Relaxed structures: Ge4Se3Te

In Ge4Se3Te, every Ge atom was replaced by Cd, Sn or Pb. Each began in the structure of Ge4Se3Te, and the atoms and the lattice relaxed within its symmetry.

Ge4Se3Te (Pm), relaxed in rev-vdW-DF2 (VASP):
{"group": "Pm", "cell": {"a": 4.453, "b": 3.971, "c": 11.176, "beta": 90.29}, "sites": [["Ge", "1a", 0.109, 0, 0.1222], ["Ge", "1a", 0.4248, 0, 0.6321], ["Ge", "1b", 0.616, 0.5, 0.3693], ["Ge", "1b", 0.8723, 0.5, 0.886], ["Se", "1a", 0.0003, 0, 0.3482], ["Se", "1a", 0.4909, 0, 0.8601], ["Se", "1b", 0.4937, 0.5, 0.1424], ["Te", "1b", 0.993, 0.5, 0.6397]]}

Sn4Se3Te (Pm), relaxed in rev-vdW-DF2 (VASP):
{"group": "Pm", "cell": {"a": 4.564, "b": 4.264, "c": 11.761, "beta": 90.04}, "sites": [["Se", "1a", 0.017, 0, 0.648], ["Se", "1a", 0.4715, 0, 0.1416], ["Se", "1b", 0.5118, 0.5, 0.8593], ["Sn", "1a", 0.1051, 0, 0.8805], ["Sn", "1a", 0.4356, 0, 0.3776], ["Sn", "1b", 0.6095, 0.5, 0.625], ["Sn", "1b", 0.8709, 0.5, 0.1081], ["Te", "1b", 0.9786, 0.5, 0.3598]]}

Sn4Se3Te (Pm), held on the lattice of Ge4Se3Te, relaxed in rev-vdW-DF2 (VASP):
{"group": "Pm", "cell": {"a": 4.438, "b": 3.976, "c": 11.211, "beta": 90.28}, "sites": [["Se", "1a", 0.018, 0, 0.3567], ["Se", "1a", 0.4675, 0, 0.8596], ["Se", "1b", 0.5141, 0.5, 0.1382], ["Sn", "1a", 0.0792, 0, 0.1158], ["Sn", "1a", 0.4638, 0, 0.6138], ["Sn", "1b", 0.5778, 0.5, 0.3802], ["Sn", "1b", 0.8938, 0.5, 0.897], ["Te", "1b", 0.9858, 0.5, 0.6386]]}
